Computed properties of Cd3Mg2ZnTe6 (P31m)

This crystal was derived from CdZnTe2 (P3m1; itself made from CdTe by substitution) by replacing 66.7% of the Zn by Mg in an ordered pattern.

How was it computed?
Structure relaxed by PBEsol in our DFT code. Also run on that structure: LDA (Quantum ESPRESSO). Relaxed separately: the machine-learned potential SevenNet-l3i5.

Computing times, on virtual CPUs of a shared Intel Xeon (Granite Rapids) server
Method | k-points | One run
PBEsol (our DFT code) | 4×4×4 | 3 min on 1 CPU
LDA (Quantum ESPRESSO) | 4×4×4 | not given
SevenNet-l3i5 | n/a | under 1 s on 1 CPU
One run is the wall time to compute the 12-atom cell from scratch, at fixed geometry with those k-points, plus any analysis of its bands, orbitals and charges, which differs between methods.

Spin-orbit coupling is left out of the properties listed below, though the crystal holds Te.

Where are the atoms?
{"space_group": "P31m (No. 157)", "abc_angstrom": [7.843, 7.843, 7.394], "angles": [90, 90, 120], "sites": [["Mg", "2b", 0.3333, 0.6667, 0.4967], ["Zn", "1a", 0, 0, 0.4983], ["Cd", "3c", 0, 0.6714, 0.0025], ["Te", "3c", 0, 0.6813, 0.3822], ["Te", "2b", 0.3333, 0.6667, 0.8743], ["Te", "1a", 0, 0, 0.8556]]}

What does the calculation predict?
Band gap (eV): PBEsol gives 1.23, LDA gives 1.09
Formation energy (eV/atom): PBEsol gives −0.524, SevenNet-l3i5 gives −0.600
Volume per atom (Å³): PBEsol gives 32.82, SevenNet-l3i5 gives 34.70
Bulk modulus (GPa): PBEsol gives 40, SevenNet-l3i5 gives 36
Harmonic-mean electron mass (m_e): PBEsol gives 0.102, LDA gives 0.092
Harmonic-mean hole mass (m_e): PBEsol gives 0.27, LDA gives 0.25

In PBEsol the gap is direct in this ordered cell; the valence edge is mainly Te p; the conduction edge is mainly Cd s and Te s.

What is known of its stability?
At 0 K, PBEsol finds no imaginary vibration at the zone centre.